Relaxed structures: Cu2In2Sb

Films of Cu2In2Sb were cut with (010), (100) or (110) faces. Each has the bulk's composition, and bare surfaces. Indices refer to the conventional cell of the ordered crystal (C2/m). The in-plane lattice was held at the bulk's, and all atoms relaxed.

The (010) surface of Cu2In2Sb (C2/m), 11.5 Å film, relaxed in PBEsol:
30
Lattice="8.9215 -0.0094 0 -1.7347 5.8814 0 0 0 22.5675" pbc="T T F"
Sb 0 0 6.613
In 6.418 2.903 6.655
In 0.769 2.969 6.655
Cu 4.535 1.164 6.789
Cu 2.652 4.708 6.789
In 2.582 0.051 8.343
In 4.605 5.821 8.343
Sb 3.593 2.936 8.353
Cu 8.236 1.724 8.565
Cu -1.049 4.148 8.565
Cu 4.389 1.185 10.137
Cu 2.797 4.687 10.137
In 6.436 2.815 10.44
In 0.751 3.057 10.44
Sb 0 0 10.53
Sb 3.593 2.936 12.037
In 6.079 0.112 12.127
In 1.108 5.76 12.127
Cu 8.126 1.742 12.43
Cu -0.939 4.13 12.43
Cu 4.279 1.202 14.002
Cu 2.907 4.67 14.002
Sb 0 0 14.215
In 1.012 2.885 14.225
In 6.175 2.987 14.225
Cu 7.98 1.763 15.779
Cu -0.793 4.109 15.779
In 6.097 0.024 15.912
In 1.09 5.848 15.912
Sb 3.593 2.936 15.954

The (100) surface of Cu2In2Sb (C2/m), 12.8 Å film, relaxed in PBEsol:
15
Lattice="6.1319 0 0 0 3.8449 0 0 0 24.8129" pbc="T T F"
In 4.175 0 6.715
Sb 1.165 0 7.989
Cu 5.435 1.922 8.351
Cu 2.919 1.922 8.52
In 4.21 0 9.91
In 0.909 1.922 10.688
Cu 5.543 0 12.163
Sb 3.632 1.922 12.406
Cu 1.722 0 12.65
In 0.224 1.922 14.125
In 3.055 0 14.903
Cu 4.346 1.922 16.293
Cu 1.83 1.922 16.462
Sb 6.099 0 16.824
In 3.09 0 18.098

The (110) surface of Cu2In2Sb (C2/m), 10.5 Å film, relaxed in PBEsol:
15
Lattice="6.1319 0.0109 0 -1.8079 4.6862 0 0 0 23.2996" pbc="T T F"
Sb 4.575 1.431 7.305
In 1.536 2.158 8.009
Cu 1.117 4.649 8.622
In -1.442 4.021 8.651
Cu 4.174 1.597 9.963
In 2.506 3.586 10.667
Cu 1.76 0.462 10.763
Sb 0.004 2.343 11.65
Cu 4.38 4.236 12.536
In 3.635 1.111 12.633
Cu 1.966 3.1 13.336
In 1.45 0.665 14.649
Cu 5.023 0.049 14.677
In 4.604 2.539 15.291
Sb 1.565 3.267 15.995
